Relaxed structures from a DFT study of W on Pb's site in PbTiO3 (P4mm)

They can include metastable forms and reference structures, such as a clean host or a free molecule. Learned potentials proposed many of the starting structures, and made any amorphous part.

A periodic cell (O36Pb11Ti12W, charge +2, atomic moments summing to 1.9 μB), relaxed in r2SCAN:
60
Lattice="7.6846 -3.8423 4.4826 3.8423 7.6846 -4.4826 -3.8423 7.6846 4.4826" pbc="T T T"
W 3.846 7.98 -3.891
O 3.83 6.072 -3.094
Ti 5.777 5.774 -2.413
O 2.001 5.844 -0.658
O 5.606 5.801 -0.661
O 1.43 1.463 -0.555
O 1.831 9.672 -0.547
Pb 7.696 3.813 0.037
Pb 3.908 3.929 0.074
Pb -0.004 3.954 0.068
Pb -0.012 7.712 0.093
Pb 3.82 7.707 0.106
Pb 7.629 7.762 0.097
Pb -0.065 11.526 0.082
Pb 3.82 11.553 0.11
O 1.79 0.067 1.622
O 5.734 3.86 1.638
O 9.731 3.939 1.605
O 0.004 5.783 1.643
O -0.004 1.913 1.727
O 3.848 1.883 1.697
O 7.728 2.023 1.666
O 1.901 3.85 1.67
O 3.828 5.772 1.673
O 7.687 5.765 1.653
O 1.924 7.715 1.711
O 5.759 7.706 1.658
O 3.814 9.687 1.697
O 1.785 11.58 1.704
O 5.84 -0.03 1.783
O -0.065 9.567 1.847
Ti 5.788 1.903 2.103
Ti 9.606 1.921 2.07
Ti 1.911 5.803 2.136
Ti 5.752 5.77 2.112
Ti 5.752 9.63 2.128
Ti 2.005 1.997 2.156
Ti 9.517 5.846 2.181
Ti 1.881 9.618 2.169
O 6.299 -2.365 3.893
O 1.982 1.93 3.909
O 5.793 1.944 3.86
O -1.86 5.804 3.893
O 1.883 5.804 3.892
O 5.798 5.793 3.865
O 1.962 9.62 3.931
O 5.719 9.64 3.878
Pb 3.87 3.805 4.486
Pb 3.857 7.69 4.542
Pb 0.058 7.618 4.594
O 3.875 5.764 6.021
O 5.797 0.008 6.14
O 3.848 1.907 6.144
O 5.745 3.834 6.083
O 1.935 3.86 6.067
O 0.008 5.801 6.293
O 5.808 7.704 6.27
Ti 5.752 1.942 6.63
Ti 2.062 5.667 6.647
Ti 5.689 5.643 6.683

A periodic cell (O36Pb11Ti12W, charge +3, atomic moments summing to 0.9 μB), relaxed in r2SCAN:
60
Lattice="7.6846 -3.8423 4.4826 3.8423 7.6846 -4.4826 -3.8423 7.6846 4.4826" pbc="T T T"
W 3.833 7.674 -4.117
O 3.826 5.934 -2.955
Ti 5.78 5.744 -2.301
O 1.96 9.581 -0.579
O 1.938 5.814 -0.549
O 5.662 5.798 -0.55
Pb 7.724 3.831 0.073
Pb -0.041 3.911 0.129
Pb 0.015 7.702 0.086
Pb 7.657 7.706 0.089
Pb 3.875 3.903 0.162
Pb 3.84 7.724 0.178
Pb -0.054 11.475 0.16
Pb 3.817 11.468 0.151
O 1.711 -0.026 1.539
O -0.018 1.734 1.514
O 9.794 3.843 1.517
O 5.864 -0.05 1.744
O 3.795 1.815 1.729
O 7.757 2.002 1.659
O 1.831 3.811 1.736
O 5.725 3.829 1.67
O 3.833 5.738 1.745
O 7.74 5.678 1.651
O 1.812 11.561 1.733
O -0.058 5.819 1.808
O 1.947 7.716 1.758
O 5.84 7.738 1.782
O -0.048 9.549 1.838
O 3.88 9.708 1.825
Ti 1.913 1.924 2.129
Ti 5.799 1.895 2.094
Ti 5.78 5.792 2.122
Ti 5.877 9.731 2.114
Ti 9.605 1.88 2.18
Ti 1.869 5.805 2.176
Ti 9.596 5.803 2.151
Ti 1.889 9.597 2.237
O 6.332 -2.476 3.793
O 5.835 1.905 3.847
O -2.485 6.31 3.826
O -2.479 9.025 3.842
O 6.335 10.176 3.803
O 1.833 1.844 3.88
O 1.927 5.849 3.932
O 5.836 5.762 3.873
O 1.905 9.565 3.995
Pb 3.893 3.859 4.313
Pb 3.805 7.656 4.54
Pb 0.031 7.639 4.612
O 3.855 1.929 5.92
O 1.951 3.859 5.92
O 3.882 5.757 5.94
O 5.723 3.843 5.96
O 5.792 0.008 6.249
O -0.003 5.792 6.309
O 5.808 7.676 6.306
Ti 5.652 2.051 6.617
Ti 5.674 5.637 6.644
Ti 2.067 5.659 6.582

A periodic cell (O36Pb11Ti12W, charge +4), relaxed in r2SCAN:
60
Lattice="7.6846 -3.8423 4.4826 3.8423 7.6846 -4.4826 -3.8423 7.6846 4.4826" pbc="T T T"
W 3.674 7.273 -4.096
O 3.764 5.668 -2.736
Ti 5.763 5.728 -2.309
O 1.943 2.079 -0.583
O 5.776 5.835 -0.555
O 1.791 5.703 -0.436
O 1.842 9.604 -0.442
Pb 3.759 3.876 0.122
Pb 7.571 3.869 0.084
Pb -0.057 7.708 0.121
Pb 7.632 7.725 0.074
Pb -0.066 11.424 0.09
Pb 3.73 11.403 0.071
Pb -0.053 3.876 0.192
Pb 3.828 7.701 0.191
O 1.408 0.042 1.456
O 9.919 3.791 1.645
O 5.699 3.852 1.648
O 5.809 0.039 1.656
O 3.731 1.826 1.731
O 7.715 2.051 1.672
O 7.744 5.639 1.65
O 5.853 7.738 1.73
O -0.055 9.64 1.749
O 1.926 11.559 1.743
O 1.903 3.897 1.789
O 3.797 5.827 1.804
O 1.851 7.692 1.776
O 3.859 9.604 1.773
O -0.1 2.174 1.948
O -0.107 5.762 1.864
Ti 5.82 9.728 2.041
Ti 5.712 1.93 2.099
Ti 5.763 5.794 2.107
Ti 1.797 2.003 2.172
Ti 1.84 5.823 2.184
Ti 1.865 9.62 2.183
Ti 9.516 1.85 2.286
Ti 9.57 5.877 2.281
O 7.129 -2.852 3.946
O 1.86 1.842 3.932
O 5.756 1.954 3.861
O 5.83 5.769 3.861
O -2.595 6.194 3.892
O 1.854 9.627 3.945
O 6.245 9.944 3.85
O 1.842 5.86 4.037
Pb 3.973 3.862 4.353
Pb 3.889 7.808 4.503
Pb -0.178 7.89 4.486
O 3.804 2.02 5.927
Ti 1.923 5.819 5.928
O 3.804 5.818 5.949
O 1.821 3.904 6.05
O 5.707 3.892 6.114
O -0.094 5.949 6.161
O 5.673 7.719 6.171
O 5.57 0.081 6.386
Ti 5.604 2.046 6.632
Ti 5.691 5.808 6.639

A periodic cell (O36Pb11Ti12W, charge +2, atomic moments summing to 1.9 μB), relaxed in r2SCAN:
60
Lattice="7.6846 -3.8423 4.4826 3.8423 7.6846 -4.4826 -3.8423 7.6846 4.4826" pbc="T T T"
W 3.541 7.666 -3.864
O 3.751 5.883 -2.82
Ti 5.775 5.756 -2.37
O 1.891 1.945 -0.55
O 5.697 5.877 -0.614
O 1.873 5.685 -0.493
O 1.891 9.677 -0.501
Pb -0.008 3.826 0.098
Pb 3.827 3.82 0.116
Pb 7.577 3.825 0.123
Pb -0.014 7.684 0.148
Pb 7.592 7.731 0.099
Pb -0.005 11.514 0.129
Pb 3.814 11.532 0.129
Pb 3.892 7.725 0.202
O 1.615 -0.032 1.39
O -0.092 1.767 1.654
O 3.801 1.769 1.709
O 7.685 1.945 1.681
O 1.861 3.782 1.737
O 5.712 3.817 1.688
O 9.601 3.836 1.747
O -0.015 5.743 1.722
O 3.826 5.745 1.731
O 7.669 5.713 1.699
O -0.007 9.599 1.741
O 5.844 -0.078 1.805
O 1.905 7.693 1.755
O 5.779 7.725 1.815
O 1.833 11.561 1.756
O 3.872 9.667 1.853
Ti 1.911 1.89 2.053
Ti 5.75 1.861 2.135
Ti 1.905 5.761 2.15
Ti 9.526 1.831 2.234
Ti 5.739 5.765 2.172
Ti 9.52 5.839 2.227
Ti 1.929 9.59 2.203
Ti 5.869 9.714 2.208
O 1.892 1.731 3.807
O 6.244 -2.451 3.906
O 5.766 1.918 3.887
O -1.931 5.693 3.919
O 5.767 5.714 3.921
O 1.914 5.801 3.911
O 6.239 10.121 3.927
O 1.89 9.574 3.967
Pb 3.925 3.818 4.484
Pb 0.014 7.607 4.549
Pb 3.78 7.602 4.588
O 1.936 3.834 6.019
O 3.846 1.906 6.07
O 3.87 5.729 6.071
O 5.761 -0.026 6.194
O 5.756 3.821 6.198
O 5.753 7.682 6.212
O -0.004 5.803 6.286
Ti 5.763 1.924 6.653
Ti 2.059 5.644 6.662
Ti 5.782 5.722 6.667

A periodic cell (O36Pb11Ti12W, charge +2, atomic moments summing to 1.9 μB), relaxed in r2SCAN:
60
Lattice="7.6846 -3.8423 4.4826 3.8423 7.6846 -4.4826 -3.8423 7.6846 4.4826" pbc="T T T"
W 3.573 7.654 -3.919
O 3.773 5.863 -2.877
Ti 5.8 5.732 -2.404
O 1.883 1.861 -0.596
O 5.712 5.837 -0.646
O 1.911 9.673 -0.565
O 1.901 5.693 -0.537
Pb 0.018 3.815 0.038
Pb 7.626 7.72 0.041
Pb 3.858 3.818 0.068
Pb 7.611 3.798 0.072
Pb 0.01 7.68 0.08
Pb 3.906 7.72 0.145
Pb 0.018 11.501 0.087
Pb 3.83 11.522 0.079
O 1.645 -0.059 1.371
O -0.061 1.751 1.605
O 7.714 1.933 1.632
O 5.73 3.798 1.628
O 0.008 5.727 1.649
O 7.696 5.692 1.642
O 3.825 1.747 1.658
O 1.888 3.765 1.678
O 9.632 3.817 1.689
O 3.853 5.725 1.663
O 1.934 7.681 1.695
O 0.013 9.573 1.697
O 1.854 11.542 1.699
O 5.874 -0.097 1.758
O 5.804 7.711 1.753
O 3.894 9.654 1.793
Ti 1.932 1.875 2.007
Ti 5.774 1.838 2.08
Ti 1.929 5.75 2.075
Ti 5.769 5.761 2.107
Ti 5.9 9.705 2.145
Ti 9.555 1.808 2.191
Ti 9.545 5.82 2.162
Ti 1.952 9.571 2.155
O 1.917 1.731 3.763
O 5.791 1.892 3.833
O -1.912 5.697 3.843
O 1.943 5.787 3.836
O 6.273 -2.467 3.858
O 5.789 5.707 3.857
O 1.917 9.548 3.921
O 6.28 10.115 3.859
Pb 3.942 3.816 4.41
Pb 0.008 7.601 4.491
Pb 3.792 7.581 4.533
O 3.869 1.892 6.003
O 1.957 3.825 5.963
O 3.89 5.705 6.009
O 5.792 -0.044 6.12
O 5.779 3.802 6.106
O 0.014 5.785 6.25
O 5.774 7.66 6.19
Ti 5.785 1.91 6.576
Ti 2.081 5.629 6.616
Ti 5.794 5.698 6.619

A periodic cell (O69Pb22Ti23W, charge +4), relaxed in r2SCAN:
115
Lattice="-11.5269 3.8423 0 0 -11.5269 4.4826 -3.8423 7.6846 8.9651" pbc="T T T"
W -0.085 -0.465 0.345
O -10.061 3.826 1.434
O -1.534 -0.079 1.617
O -5.807 0.012 1.598
O -3.781 -1.784 1.699
O -9.564 -0.004 1.716
O -11.554 1.775 1.688
O -3.748 1.767 1.664
O -7.742 2.05 1.671
Ti -5.761 -1.915 2.137
Ti -5.747 1.919 2.083
Ti -1.964 -2.037 2.242
Ti -9.581 -1.945 2.161
Ti -9.572 1.834 2.165
Ti -1.877 1.966 2.239
O -9.5 -5.645 3.822
O -5.754 1.912 3.835
O -5.779 -5.834 3.917
O -1.931 -5.803 3.917
O -9.588 -2.012 3.917
O -5.768 -1.891 3.89
O -9.579 1.95 3.904
O -9.538 5.716 3.882
O -1.95 -1.967 3.99
O -1.95 1.932 3.994
Pb -7.656 -7.632 4.495
Pb -3.858 -7.643 4.582
Pb -11.448 -3.884 4.573
Pb -3.852 -3.866 4.638
Pb -7.685 -3.849 4.561
Pb -11.517 -0.038 4.612
Pb -7.647 -0.005 4.618
Pb -3.87 0.002 4.62
Pb -7.649 3.841 4.614
Pb -3.861 3.797 4.55
Pb -11.503 3.867 4.616
O -5.673 -7.722 6.103
O -1.999 -7.72 6.185
O -7.727 -5.955 6.155
O -3.857 -5.756 6.18
O -9.509 -3.86 6.173
O -1.902 -3.87 6.178
O -11.506 -2 6.155
O -3.883 -1.961 6.234
O -7.653 -1.902 6.209
O -9.603 -0.01 6.198
O -5.754 -0.02 6.223
O -11.5 1.924 6.158
O -7.661 1.923 6.184
O -3.853 1.912 6.198
O -13.451 3.847 6.174
O -9.594 3.859 6.205
O -5.717 3.883 6.246
O -11.515 5.786 6.186
O -5.826 -3.857 6.257
O -7.63 5.79 6.264
O -13.493 7.747 6.251
O -11.537 -5.559 6.382
Ti -5.668 5.836 6.527
Ti -5.789 -5.794 6.63
Ti -1.897 -5.793 6.605
Ti -9.649 -5.724 6.607
Ti -9.586 -1.917 6.636
Ti -1.89 -1.912 6.577
Ti -9.588 1.926 6.614
Ti -13.44 5.793 6.594
Ti -9.58 5.77 6.643
Ti -5.775 -1.923 6.667
Ti -5.758 1.941 6.663
O -13.386 1.937 8.336
O -5.228 6.053 8.334
O -14.057 10 8.316
O -5.815 -5.845 8.385
O -13.41 -1.923 8.372
O -9.611 -1.934 8.396
O -9.546 1.939 8.386
O -5.769 1.94 8.425
O -13.442 5.772 8.365
O -9.604 5.843 8.41
O -5.797 -1.888 8.516
Pb -3.679 -3.88 8.849
Pb -7.792 -3.938 9.014
Pb -11.497 0.009 9.048
Pb -7.782 0.069 9.038
Pb -3.691 0.088 8.957
Pb -3.861 3.699 9.039
Pb -11.495 3.838 9.03
Pb -11.49 7.613 9.035
Pb -7.753 7.694 9.018
Pb -11.54 -3.798 9.119
Pb -7.705 3.783 9.092
O -3.833 -5.728 10.42
Ti -5.701 -1.934 10.429
O -3.803 -1.886 10.447
O -5.736 -3.849 10.507
O -13.44 0.021 10.53
O -9.6 -3.842 10.641
O -11.496 1.944 10.616
O -7.685 1.899 10.642
O -13.428 3.864 10.583
O -11.507 5.763 10.644
O -7.646 -1.944 10.678
O -9.603 -0.004 10.66
O -5.74 -0.042 10.71
O -3.824 1.926 10.667
O -5.812 3.819 10.695
O -9.531 3.86 10.67
O -11.574 -1.9 10.786
Ti -13.521 -1.838 11.048
Ti -13.428 1.951 11.044
Ti -9.573 -1.926 11.112
Ti -9.605 1.913 11.115
Ti -5.756 1.857 11.126
O -4.358 -2.907 12.874
O -9.544 -1.963 12.874

A periodic cell (O69Pb22Ti23W, charge +2, atomic moments summing to 1.9 μB), relaxed in r2SCAN:
115
Lattice="-11.5269 3.8423 0 0 -11.5269 4.4826 -3.8423 7.6846 8.9651" pbc="T T T"
W -11.527 4.131 0.602
O -11.529 2.229 1.386
O -1.782 0.078 1.619
O -9.742 3.924 1.612
O -3.824 -1.845 1.709
O -9.7 0.038 1.672
O -5.811 0.013 1.682
O -3.833 1.884 1.699
O -7.724 2.004 1.678
Ti -9.608 1.924 2.039
Ti -9.641 -1.954 2.15
Ti -5.79 -1.905 2.133
Ti -1.924 -1.921 2.053
Ti -5.78 1.925 2.119
Ti -1.998 1.995 2.199
O -1.822 -1.882 3.806
O -9.7 1.955 3.792
O -10.126 -6.234 3.915
O -5.69 -5.788 3.941
O -1.874 -5.745 3.926
O -9.64 -1.902 3.907
O -5.809 -1.925 3.893
O -5.777 1.932 3.872
O -1.972 1.951 3.948
O -9.542 5.794 3.943
Pb -7.691 -7.71 4.526
Pb -3.883 -7.615 4.578
Pb -7.619 -3.754 4.581
Pb -3.807 -3.814 4.588
Pb -11.509 -3.746 4.57
Pb -7.691 0.039 4.595
Pb -3.843 0.012 4.617
Pb -11.502 0.051 4.585
Pb -11.508 3.835 4.619
Pb -3.86 3.838 4.632
Pb -7.676 3.854 4.629
O -5.728 -7.687 6.119
O -1.897 -7.693 6.149
O -3.823 -5.761 6.143
O -5.773 -3.841 6.136
O -7.688 -1.929 6.134
O -11.52 -5.776 6.223
O -7.691 -5.798 6.151
O -9.61 -3.841 6.163
O -1.912 -3.826 6.187
O -11.508 -1.923 6.183
O -3.835 -1.919 6.182
O -9.602 0.019 6.205
O -5.78 0.003 6.169
O -11.511 1.94 6.197
O -7.694 1.925 6.199
O -3.852 1.915 6.213
O -13.447 3.841 6.18
O -9.592 3.842 6.219
O -5.772 3.836 6.22
O -11.519 5.769 6.223
O -7.679 5.774 6.204
O -13.441 7.68 6.226
Ti -5.753 -5.769 6.584
Ti -1.894 -5.741 6.614
Ti -9.592 -1.882 6.645
Ti -5.757 -1.907 6.624
Ti -9.519 -5.683 6.677
Ti -1.901 -1.908 6.659
Ti -9.6 1.935 6.697
Ti -5.773 1.912 6.665
Ti -13.443 5.749 6.655
Ti -9.602 5.759 6.672
Ti -5.757 5.756 6.671
O -5.765 -5.782 8.337
O -13.434 -1.931 8.367
O -9.569 -1.906 8.402
O -5.79 -1.912 8.375
O -13.418 1.939 8.412
O -5.778 1.899 8.427
O -13.45 5.732 8.42
O -9.593 5.778 8.438
O -5.803 5.8 8.418
O -13.414 9.65 8.4
O -9.597 1.939 8.459
Pb -3.84 -3.928 8.993
Pb -3.846 3.827 8.995
Pb -11.542 7.651 9.047
Pb -7.699 7.652 9.038
Pb -11.52 -3.822 9.137
Pb -7.677 -3.844 9.116
Pb -11.496 -0.025 9.111
Pb -3.848 -0.027 9.085
Pb -7.702 3.804 9.087
Pb -7.628 -0.054 9.187
Pb -11.585 3.781 9.171
O -3.843 -1.976 10.513
O -5.744 -3.877 10.583
O -13.452 -0.031 10.569
O -3.845 1.909 10.635
O -3.843 -5.778 10.671
O -9.604 -3.839 10.713
O -11.511 -1.907 10.677
O -9.562 -0.005 10.717
O -7.647 1.946 10.703
O -9.602 3.847 10.699
O -5.661 3.884 10.655
O -11.565 5.774 10.676
O -7.621 -1.965 10.84
O -5.714 -0.06 10.815
O -11.563 1.884 10.838
O -13.498 3.78 10.797
Ti -13.456 -1.93 11.135
Ti -9.605 1.918 11.146
Ti -5.735 1.893 11.132
Ti -5.649 -2.054 11.173
Ti -9.578 -1.931 11.171
Ti -13.548 1.787 11.153
O -5.235 -2.391 12.898
O -9.657 -1.917 12.927

A periodic cell (O69Pb22Ti23W, charge +3, atomic moments summing to 0.9 μB), relaxed in r2SCAN:
115
Lattice="-11.5269 3.8423 0 0 -11.5269 4.4826 -3.8423 7.6846 8.9651" pbc="T T T"
W -11.519 3.843 0.355
O -1.716 0.004 1.513
O -11.522 2.121 1.52
O -9.795 3.844 1.503
O -3.801 -1.824 1.693
O -5.817 0.016 1.67
O -9.673 0.053 1.684
O -3.784 1.84 1.674
O -7.73 2.015 1.655
Ti -5.769 -1.907 2.129
Ti -1.927 -1.926 2.14
Ti -9.584 1.919 2.132
Ti -5.767 1.932 2.097
Ti -1.916 1.938 2.121
Ti -9.629 -1.952 2.152
O -10.167 -6.337 3.799
O -5.774 1.966 3.85
O -5.704 -5.809 3.934
O -1.887 -5.748 3.917
O -9.615 -1.903 3.905
O -5.796 -1.928 3.887
O -1.877 -1.872 3.889
O -1.872 1.925 3.872
O -9.61 1.98 3.879
O -9.607 5.742 3.864
Pb -7.69 -7.697 4.505
Pb -11.497 -3.82 4.515
Pb -3.869 -7.628 4.563
Pb -7.622 -3.764 4.564
Pb -3.809 -3.821 4.597
Pb -11.493 0.034 4.601
Pb -3.837 0.032 4.632
Pb -7.673 0.062 4.605
Pb -3.847 3.816 4.578
Pb -11.497 3.894 4.632
Pb -7.637 3.905 4.683
O -11.513 -5.959 5.99
O -5.712 -7.703 6.086
O -1.825 -7.742 6.105
O -7.727 -5.862 6.102
O -3.814 -5.794 6.148
O -9.652 -3.89 6.123
O -5.783 -3.859 6.14
O -7.696 -1.957 6.122
O -11.495 -1.917 6.123
O -1.902 -3.835 6.185
O -3.842 -1.921 6.191
O -9.578 0.022 6.215
O -5.784 0.022 6.182
O -11.491 1.947 6.205
O -3.844 1.919 6.206
O -7.665 1.968 6.211
O -13.447 3.868 6.193
O -9.578 3.884 6.246
O -11.527 5.795 6.243
O -5.708 3.912 6.311
O -7.626 5.836 6.336
O -13.495 7.744 6.31
Ti -5.769 -5.783 6.558
Ti -1.875 -5.767 6.577
Ti -9.582 -5.743 6.597
Ti -9.601 -1.902 6.612
Ti -5.768 -1.892 6.609
Ti -13.412 1.954 6.627
Ti -5.64 5.888 6.612
Ti -9.585 1.95 6.679
Ti -5.757 1.962 6.689
Ti -13.443 5.791 6.686
Ti -9.586 5.781 6.709
O -5.802 -5.813 8.308
O -13.386 -1.965 8.329
O -5.189 6.332 8.304
O -14.006 10.165 8.297
O -9.597 -1.934 8.372
O -5.815 -1.891 8.361
O -5.767 1.911 8.448
O -13.4 1.967 8.383
O -9.569 1.965 8.447
O -13.447 5.738 8.448
O -9.651 5.811 8.473
Pb -3.833 -3.852 8.805
Pb -3.848 0.015 9.043
Pb -7.672 7.689 9.026
Pb -7.723 -3.837 9.08
Pb -11.473 -0.029 9.073
Pb -11.579 3.786 9.146
Pb -7.746 3.756 9.108
Pb -3.836 3.833 9.052
Pb -11.502 7.612 9.07
Pb -11.555 -3.793 9.175
Pb -7.636 -0.059 9.16
O -3.836 -5.725 10.412
O -5.714 -3.846 10.41
O -3.84 -1.955 10.418
O -13.472 -0.007 10.409
O -3.841 1.928 10.646
O -9.627 -3.828 10.706
O -9.551 -0.014 10.706
O -7.656 1.951 10.68
O -9.587 3.844 10.688
O -5.685 3.899 10.653
O -11.55 5.784 10.665
O -7.624 -1.988 10.794
O -11.567 -1.861 10.799
O -5.718 -0.054 10.798
O -11.562 1.87 10.807
O -13.489 3.784 10.795
Ti -5.642 -2.043 11.083
Ti -13.556 -1.81 11.086
Ti -13.561 1.793 11.071
Ti -9.619 1.9 11.141
Ti -5.74 1.896 11.126
Ti -9.59 -1.932 11.183
O -5.195 -2.489 12.777
O -9.593 -1.933 12.938

A periodic cell (O36Pb11Ti12W, charge +4), relaxed in r2SCAN:
60
Lattice="7.6846 -3.8423 4.4826 3.8423 7.6846 -4.4826 -3.8423 7.6846 4.4826" pbc="T T T"
W 3.742 7.589 -3.962
O 3.785 5.931 -2.897
Ti 5.852 5.742 -2.257
O 1.936 1.919 -0.605
O 1.963 9.605 -0.562
O 1.852 5.717 -0.536
O 5.713 5.818 -0.507
Pb 7.622 3.801 0.087
Pb 3.822 3.866 0.127
Pb 0.016 7.734 0.054
Pb 7.639 7.741 0.084
Pb -0.043 11.496 0.06
Pb 3.848 11.502 0.124
Pb -0.039 3.984 0.155
Pb 3.852 7.727 0.168
O 1.649 -0.027 1.508
O -0.038 1.663 1.497
O 9.755 3.795 1.57
O 7.751 5.69 1.645
O 7.703 1.974 1.679
O 5.735 3.817 1.687
O 1.927 7.726 1.74
O 5.825 7.752 1.746
O 0.012 9.623 1.666
O 1.839 11.605 1.73
O 5.852 -0.066 1.804
O 3.801 1.81 1.758
O 1.803 3.832 1.76
O 3.816 5.755 1.759
O 3.873 9.709 1.785
O -0.094 5.837 1.85
Ti 1.918 1.953 2.074
Ti 5.76 5.777 2.088
Ti 5.831 9.698 2.134
Ti 5.767 1.88 2.155
Ti 9.521 1.852 2.187
Ti 1.855 5.829 2.182
Ti 9.571 5.871 2.173
Ti 1.91 9.619 2.177
O 6.623 -2.746 3.769
O 1.807 1.836 3.822
O 5.843 5.798 3.838
O -2.758 6.63 3.779
O 5.817 1.928 3.911
O 1.934 5.871 3.944
O 1.862 9.572 3.942
O 6.165 10.009 3.868
Pb 3.897 3.908 4.313
Pb 3.79 7.661 4.504
Pb 0.084 7.684 4.616
O 3.839 1.962 5.937
O 1.943 3.867 5.935
O 5.753 3.906 5.979
O 3.906 5.784 5.969
O 5.816 7.719 6.16
O 5.771 0.043 6.335
O 0.021 5.806 6.375
Ti 5.598 2.182 6.605
Ti 2.175 5.615 6.605
Ti 5.814 5.794 6.624

A periodic cell (O69Pb22Ti23W, charge +4), relaxed in r2SCAN:
115
Lattice="-11.5269 3.8423 0 0 -11.5269 4.4826 -3.8423 7.6846 8.9651" pbc="T T T"
W -11.616 3.756 0.515
O -9.869 3.827 1.488
O -1.756 -0.04 1.583
O -11.577 2.089 1.58
O -3.837 -1.834 1.715
O -5.816 0.021 1.659
O -9.692 0.066 1.684
O -3.784 1.844 1.711
O -7.752 2.022 1.679
Ti -9.629 -1.924 2.098
Ti -5.794 -1.924 2.143
Ti -5.782 1.932 2.105
Ti -2.005 -2.004 2.182
Ti -9.569 1.896 2.164
Ti -1.951 1.966 2.177
O -9.643 -5.807 3.795
O -9.626 5.728 3.842
O -5.769 -5.848 3.909
O -1.877 -5.778 3.938
O -9.642 -1.977 3.858
O -5.821 -1.93 3.899
O -1.933 -1.932 3.929
O -9.601 1.977 3.904
O -5.801 1.963 3.858
O -1.885 1.951 3.925
Pb -7.658 -7.631 4.476
Pb -11.442 -3.792 4.493
Pb -7.667 -3.8 4.543
Pb -3.871 -7.635 4.572
Pb -3.83 -3.836 4.619
Pb -11.515 0.017 4.615
Pb -7.671 0.024 4.613
Pb -3.855 0.019 4.64
Pb -3.864 3.842 4.587
Pb -7.665 3.889 4.647
Pb -11.513 3.907 4.662
O -11.537 -6.029 5.981
O -1.817 -7.759 6.147
O -5.726 -7.711 6.078
O -7.731 -5.895 6.139
O -7.712 -1.97 6.149
O -11.497 -1.927 6.133
O -3.821 -5.822 6.159
O -9.675 -3.888 6.156
O -5.792 -3.88 6.171
O -1.916 -3.848 6.191
O -3.862 -1.933 6.193
O -9.587 0.009 6.223
O -5.8 0.008 6.191
O -11.501 1.941 6.204
O -3.867 1.926 6.201
O -7.674 1.967 6.196
O -13.462 3.876 6.196
O -9.599 3.888 6.25
O -5.731 3.9 6.3
O -11.544 5.806 6.251
O -7.654 5.834 6.312
O -13.524 7.79 6.341
Ti -5.771 -5.791 6.587
Ti -1.88 -5.768 6.585
Ti -9.577 -5.732 6.578
Ti -9.602 -1.9 6.646
Ti -5.784 -1.919 6.615
Ti -1.895 -1.883 6.613
Ti -5.705 5.826 6.636
Ti -9.584 1.938 6.67
Ti -5.775 1.938 6.676
Ti -13.469 5.834 6.669
Ti -9.603 5.791 6.695
O -5.804 -5.835 8.332
O -13.407 -1.949 8.344
O -14.293 10.464 8.259
O -9.594 -1.933 8.408
O -5.808 -1.918 8.374
O -5.768 1.927 8.442
O -13.411 1.975 8.369
O -9.547 1.956 8.437
O -13.483 5.785 8.432
O -5.394 6.139 8.376
O -9.633 5.856 8.464
Pb -3.82 -3.839 8.812
Pb -3.835 -0.003 9.001
Pb -11.535 3.826 9.042
Pb -3.912 3.759 9.035
Pb -11.493 7.631 9.05
Pb -7.755 7.651 9.039
Pb -7.727 -3.835 9.084
Pb -11.47 -0.027 9.051
Pb -7.736 3.73 9.091
Pb -11.589 -3.747 9.207
Pb -7.616 -0.109 9.186
O -3.859 -5.717 10.436
O -5.722 -3.865 10.429
O -3.823 -1.938 10.443
O -13.461 0.023 10.429
O -11.504 1.9 10.647
O -3.857 1.92 10.623
O -13.457 3.845 10.626
O -11.551 5.803 10.639
O -9.636 -3.822 10.703
O -9.561 -0.029 10.698
O -7.653 1.927 10.686
O -9.586 3.848 10.681
O -5.72 3.855 10.682
O -7.603 -2.005 10.825
O -11.608 -1.853 10.852
O -5.714 -0.097 10.853
Ti -13.431 1.934 11.017
Ti -5.567 -2.118 11.092
Ti -13.618 -1.716 11.096
Ti -5.744 1.834 11.149
Ti -9.595 1.895 11.107
Ti -9.59 -1.931 11.186
O -4.91 -2.769 12.742
O -9.589 -1.943 12.942

A periodic cell (O36Pb11Ti12W, charge +4), relaxed in r2SCAN:
60
Lattice="7.6846 -3.8423 4.4826 3.8423 7.6846 -4.4826 -3.8423 7.6846 4.4826" pbc="T T T"
W 3.854 7.666 -4.068
O 3.848 5.918 -2.944
Ti 1.937 5.693 -2.247
Ti 5.804 5.723 -2.246
O 1.965 5.79 -0.495
O 5.684 5.769 -0.492
O 1.993 9.587 -0.535
Pb 7.706 3.827 0.131
Pb 0.056 7.694 0.118
Pb 7.679 7.691 0.13
Pb -0.018 3.929 0.168
Pb 3.887 3.909 0.22
Pb 3.865 7.712 0.232
Pb -0.031 11.444 0.198
Pb 3.822 11.458 0.181
O 0.007 1.734 1.521
O 1.659 -0.03 1.587
O 9.891 3.835 1.555
O 7.788 2 1.713
O 5.75 3.821 1.724
O 7.776 5.658 1.704
O 5.881 -0.051 1.781
O 3.8 1.797 1.814
O 1.846 3.805 1.817
O 3.862 5.732 1.827
O -0.036 5.816 1.847
O 1.971 7.708 1.819
O 5.875 7.733 1.841
O 1.834 11.55 1.8
O -0.029 9.538 1.885
O 3.912 9.702 1.884
Ti 5.915 9.735 2.136
Ti 1.931 1.933 2.201
Ti 5.816 1.891 2.159
Ti 1.887 5.8 2.236
Ti 5.809 5.788 2.193
Ti 9.62 5.814 2.193
Ti 1.907 9.586 2.294
O 6.387 -2.523 3.813
O -2.507 6.348 3.843
O -2.557 8.923 3.839
O 6.448 10.265 3.805
O 5.871 1.885 3.909
O 5.876 5.759 3.944
O 1.828 1.835 3.952
O 1.927 5.876 3.997
O 1.918 9.554 4.054
Pb 3.917 3.856 4.343
Pb 3.829 7.664 4.568
Pb 0.065 7.628 4.664
O 3.882 1.929 5.945
O 1.969 3.859 5.947
O 5.75 3.836 5.984
O 3.898 5.755 5.968
O 5.816 0.008 6.295
O 0.007 5.8 6.369
O 5.832 7.661 6.365
Ti 5.675 2.05 6.643
Ti 2.087 5.652 6.613
Ti 5.683 5.615 6.665
